Relaxed structures: ScTaC2

One point defect at a time was put into ScTaC2: C vacancy; Ta-on-Sc antisite; Sc-on-Ta antisite. The perfect cell has 32 atoms. Its lattice was held, and the atoms relaxed.

A neutral C vacancy in ScTaC2 (P63/mmc), 32-atom cell, relaxed in PBEsol (GPAW):
{"group": "P3m1", "cell": {"a": 6.401, "c": 10.309}, "sites": [["C", "1a", 0, 0, 0.3532], ["C", "1b", "1/3", "2/3", 0.6282], ["C", "1b", "1/3", "2/3", 0.8715], ["C", "3d", 0.0032, 0.5016, 0.1303], ["C", "3d", 0.3317, 0.1658, 0.8704], ["C", "3d", 0.333, 0.1665, 0.6309], ["C", "3d", 0.5025, 0.0051, 0.3704], ["Sc", "1c", "2/3", "1/3", 0.0008], ["Sc", "1c", "2/3", "1/3", 0.5034], ["Sc", "3d", 0.1672, 0.3344, 0.5017], ["Sc", "3d", 0.1712, 0.3424, 0.9958], ["Ta", "1a", 0, 0, 0.7505], ["Ta", "1b", "1/3", "2/3", 0.2473], ["Ta", "3d", 0.0006, 0.5003, 0.7489], ["Ta", "3d", 0.3419, 0.1709, 0.2561]]}

A neutral Ta-on-Sc antisite in ScTaC2 (P63/mmc), 32-atom cell, relaxed in PBEsol (GPAW):
{"group": "P-3m1", "cell": {"a": 6.401, "c": 10.309}, "sites": [["C", "2d", "1/3", "2/3", 0.1322], ["C", "2d", "1/3", "2/3", 0.3692], ["C", "6i", 0.1637, 0.3273, 0.6258], ["C", "6i", 0.1671, 0.3342, 0.8681], ["Sc", "1a", 0, 0, 0], ["Sc", "3e", 0, 0.5, 0], ["Sc", "3f", 0, 0.5, 0.5], ["Ta", "1b", 0, 0, 0.5], ["Ta", "2d", "1/3", "2/3", 0.7484], ["Ta", "6i", 0.1661, 0.3322, 0.2491]]}

A neutral Sc-on-Ta antisite in ScTaC2 (P63/mmc), 32-atom cell, relaxed in PBEsol (GPAW):
{"group": "P-6m2", "cell": {"a": 6.401, "c": 10.309}, "sites": [["C", "2g", 0, 0, 0.1228], ["C", "2h", "1/3", "2/3", 0.4119], ["C", "6n", 0.0016, 0.5008, 0.1197], ["C", "6n", 0.3412, 0.1706, 0.3786], ["Sc", "1b", 0, 0, 0.5], ["Sc", "2i", "2/3", "1/3", 0.2458], ["Sc", "6n", 0.166, 0.332, 0.2508], ["Ta", "1c", "1/3", "2/3", 0], ["Ta", "3j", 0.3314, 0.1657, 0], ["Ta", "3k", 0.5099, 0.0198, 0.5]]}
